Trigonal Nb4V3Mo2 from first principles

Nb4V3Mo2 was derived from Nb4W3Mo2 (P-3m1) by replacing W by V.

The geometry is from r2SCAN (our DFT code, 500 eV cutoff) under symmetry constraints. Values from the hybrid HISS (our DFT code), PBEsol (our DFT code) and the machine-learned potential PET-OMAD-S follow a separate relaxation.

Computing times, on virtual CPUs of a shared Intel Xeon server
Method | k-points | One run
r2SCAN (our DFT code) | 8×8×4 | 2.2 min on 1 CPU
PBEsol (our DFT code) | 8×8×4 | 69 s on 1 CPU
TM (VASP) | 8×8×4 | not given
r2SCAN+SOC (our DFT code) | 8×8×4 | 2.5 min on 2 CPUs
HISS (our DFT code) | 8×8×4 | 2.2 min on 6 CPUs
PET-OMAD-S | n/a | under 1 s on 1 CPU
One run is the wall time to compute the 9-atom cell from scratch, at fixed geometry with those k-points, plus any analysis of its bands, orbitals and charges, which differs between methods.

HISS tends to make a metal's bands too wide and its moments too large, so a GGA is often nearer to measurement. HISS is a doubly range-separated hybrid on PBE, with exact exchange only at middle range. The density of states is a broadened average over interpolated bands, and can be 20% or more from the value at the Fermi level itself.

The crystal is trigonal (P-3m1). Its primitive cell in extended XYZ format, in Å:
9
Lattice="4.5088 0 0 -2.2544 3.9047 0 0 0 8.1317" pbc="T T T"
Nb 0 0 2.716
Nb 0 0 5.415
Nb 0 2.603 0.901
Nb 2.254 1.302 7.23
Mo 0 2.603 6.269
Mo 2.254 1.302 1.863
V 0 0 0
V 0 2.603 3.729
V 2.254 1.302 4.403

Property | r2SCAN | HISS | PBEsol | PET-OMAD-S
Formation energy (eV/atom) | −0.033 | n/a | −0.029 | −0.035
Volume per atom (Å³) | 15.91 | 15.68 | 15.52 | 15.53
Bulk modulus (GPa) | n/a | n/a | 204 | 174
Density of states at E_F (states/eV per atom) | 1.10 | 0.82 | 1.12 | n/a
Shear modulus (GPa) | n/a | n/a | 49 | 37
Debye temperature from elasticity (K) | n/a | n/a | 324 | 282
Highest phonon at Γ (cm⁻¹) | 253 | n/a | 254 | 246

It has no band gap in r2SCAN, and the states at the Fermi level are mainly V d and Nb d. It has none in HISS either.

At 0 K, r2SCAN finds no imaginary vibration at the zone centre.